Relaxed structures: NbFe8Al3

One point defect at a time was put into NbFe8Al3: Al vacancy (next to 3 Al, 12 Fe and 1 Nb); Nb-on-Al antisite (next to 3 Al, 12 Fe and 1 Nb); Fe vacancy (site 4 of 4). The perfect cell has 36 atoms. Its lattice was held, and the atoms relaxed.

NbFe8Al3 (P3m1), spin-polarized, relaxed in r2SCAN:
{"group": "P3m1", "cell": {"a": 4.801, "c": 7.769}, "sites": [["Al", "1a", 0, 0, 0.6277], ["Al", "1c", "2/3", "1/3", 0.1349], ["Al", "1c", "2/3", "1/3", 0.51], ["Fe", "1b", "1/3", "2/3", 0.0706], ["Fe", "1b", "1/3", "2/3", 0.5725], ["Fe", "3d", 0.165, 0.33, 0.3217], ["Fe", "3d", 0.502, 0.004, 0.8192], ["Nb", "1a", 0, 0, 0.0056]]}

NbFe8Al3 (P3m1), spin-polarized, relaxed in PBEsol:
{"group": "P3m1", "cell": {"a": 4.664, "c": 7.578}, "sites": [["Al", "1a", 0, 0, 0.3712], ["Al", "1c", "2/3", "1/3", 0.4913], ["Al", "1c", "2/3", "1/3", 0.8609], ["Fe", "1b", "1/3", "2/3", 0.425], ["Fe", "1b", "1/3", "2/3", 0.9318], ["Fe", "3d", 0.1636, 0.3272, 0.6781], ["Fe", "3d", 0.5048, 0.0096, 0.1806], ["Nb", "1a", 0, 0, 0.9993]]}

A neutral Al vacancy (next to 3 Al, 12 Fe and 1 Nb) in NbFe8Al3 (P3m1), 36-atom cell, spin-polarized, relaxed in r2SCAN:
{"group": "P31m", "cell": {"a": 8.315, "c": 7.769}, "sites": [["Al", "2b", "1/3", "2/3", 0.3735], ["Al", "3c", 0, 0.6676, 0.8646], ["Al", "3c", 0, 0.6742, 0.4874], ["Fe", "3c", 0, 0.164, 0.6841], ["Fe", "3c", 0, 0.3297, 0.4276], ["Fe", "3c", 0, 0.3355, 0.9295], ["Fe", "3c", 0, 0.5015, 0.1834], ["Fe", "6d", 0.1666, 0.83, 0.1776], ["Fe", "6d", 0.1681, 0.5014, 0.677], ["Nb", "1a", 0, 0, 0.0051], ["Nb", "2b", "1/3", "2/3", 0.9935]]}

A neutral Al vacancy (next to 3 Al, 12 Fe and 1 Nb) in NbFe8Al3 (P3m1), 36-atom cell, spin-polarized, relaxed in PBEsol:
{"group": "P31m", "cell": {"a": 8.078, "c": 7.578}, "sites": [["Al", "2b", "1/3", "2/3", 0.3711], ["Al", "3c", 0, 0.6686, 0.8605], ["Al", "3c", 0, 0.6876, 0.4854], ["Fe", "3c", 0, 0.1613, 0.6857], ["Fe", "3c", 0, 0.3359, 0.9309], ["Fe", "3c", 0, 0.3385, 0.4251], ["Fe", "3c", 0, 0.5071, 0.1817], ["Fe", "6d", 0.1641, 0.8279, 0.1793], ["Fe", "6d", 0.1701, 0.5032, 0.676], ["Nb", "1a", 0, 0, 0.0198], ["Nb", "2b", "1/3", "2/3", 0.9973]]}

A neutral Nb-on-Al antisite (next to 3 Al, 12 Fe and 1 Nb) in NbFe8Al3 (P3m1), 36-atom cell, spin-polarized, relaxed in r2SCAN:
{"group": "P31m", "cell": {"a": 8.315, "c": 7.769}, "sites": [["Al", "2b", "1/3", "2/3", 0.3717], ["Al", "3c", 0, 0.6664, 0.4909], ["Al", "3c", 0, 0.667, 0.8653], ["Fe", "3c", 0, 0.1664, 0.6781], ["Fe", "3c", 0, 0.3324, 0.93], ["Fe", "3c", 0, 0.3351, 0.4277], ["Fe", "3c", 0, 0.5016, 0.1791], ["Fe", "6d", 0.1635, 0.829, 0.1815], ["Fe", "6d", 0.1669, 0.5035, 0.6792], ["Nb", "1a", 0, 0, 0.3721], ["Nb", "1a", 0, 0, 0.9871], ["Nb", "2b", "1/3", "2/3", 0.9938]]}

A neutral Nb-on-Al antisite (next to 3 Al, 12 Fe and 1 Nb) in NbFe8Al3 (P3m1), 36-atom cell, spin-polarized, relaxed in PBEsol:
{"group": "P31m", "cell": {"a": 8.078, "c": 7.578}, "sites": [["Al", "2b", "1/3", "2/3", 0.3706], ["Al", "3c", 0, 0.6645, 0.4924], ["Al", "3c", 0, 0.6665, 0.8613], ["Fe", "3c", 0, 0.165, 0.6797], ["Fe", "3c", 0, 0.3349, 0.9328], ["Fe", "3c", 0, 0.336, 0.4253], ["Fe", "3c", 0, 0.5063, 0.1815], ["Fe", "6d", 0.164, 0.8281, 0.1796], ["Fe", "6d", 0.1695, 0.5036, 0.6782], ["Nb", "1a", 0, 0, 0.3727], ["Nb", "1a", 0, 0, 0.9927], ["Nb", "2b", "1/3", "2/3", 0.9975]]}

A neutral Fe vacancy (site 4 of 4) in NbFe8Al3 (P3m1), 36-atom cell, spin-polarized, relaxed in r2SCAN:
35
Lattice="0 0 7.7693 0 8.3152 0 -7.2012 4.1576 0" pbc="T T T"
Nb -0.043 8.31 0.048
Nb -4.818 8.355 0.048
Nb -2.408 4.162 0.054
Fe -4.806 2.816 0.517
Fe -7.103 6.873 0.494
Fe -2.441 6.912 0.517
Al -2.399 1.396 1.059
Al -4.788 5.536 1.078
Al -0.009 5.537 1.059
Fe -3.544 3.449 2.49
Fe -7.176 5.52 2.532
Fe -2.359 5.502 2.49
Fe -5.968 7.612 2.532
Fe -3.596 7.639 2.48
Fe -1.195 7.616 2.48
Fe -4.792 9.699 2.48
Fe -6.014 11.767 2.48
Fe -1.14 3.43 2.578
Al -4.727 5.501 3.896
Al -2.373 1.392 3.957
Al -7.193 9.674 3.957
Fe -4.798 2.82 4.445
Fe -2.441 6.902 4.445
Fe -6.946 6.782 4.622
Al -0.073 8.235 4.843
Al -4.768 8.418 4.843
Al -2.398 4.156 4.889
Fe -2.451 8.343 6.339
Fe -6.05 10.424 6.339
Fe -3.59 2.117 6.352
Fe -1.211 2.066 6.388
Fe -5.004 4.287 6.362
Fe -1.228 6.208 6.352
Fe -3.814 6.347 6.362
Fe -7.195 8.331 6.388

A neutral Fe vacancy (site 4 of 4) in NbFe8Al3 (P3m1), 36-atom cell, spin-polarized, relaxed in PBEsol:
35
Lattice="0 0 7.5781 0 8.0782 0 -6.996 4.0391 0" pbc="T T T"
Nb -2.332 4.039 0.011
Nb -4.665 8.112 0.014
Nb -0.03 8.062 0.014
Fe -4.668 2.716 0.483
Fe -6.946 6.703 0.477
Fe -2.354 6.724 0.483
Al -2.327 1.351 1.059
Al -4.669 5.388 1.055
Al -0.001 5.379 1.059
Fe -3.468 3.373 2.434
Fe -1.146 3.354 2.438
Fe -6.969 5.346 2.444
Fe -2.323 5.356 2.434
Fe -5.783 7.401 2.444
Fe -3.5 7.419 2.438
Fe -1.145 7.402 2.434
Fe -4.651 9.408 2.434
Fe -5.843 11.439 2.438
Al -2.311 1.348 3.846
Al -4.657 5.382 3.823
Al -6.986 9.406 3.846
Fe -4.662 2.729 4.389
Fe -6.947 6.704 4.424
Fe -2.362 6.712 4.389
Al -2.332 4.039 4.758
Al -0.03 8.041 4.761
Al -4.647 8.123 4.761
Fe -1.13 1.976 6.215
Fe -3.426 2.079 6.208
Fe -4.772 4.206 6.22
Fe -1.182 5.967 6.208
Fe -3.697 6.069 6.22
Fe -6.94 8.069 6.215
Fe -2.337 8.143 6.206
Fe -5.888 10.07 6.206
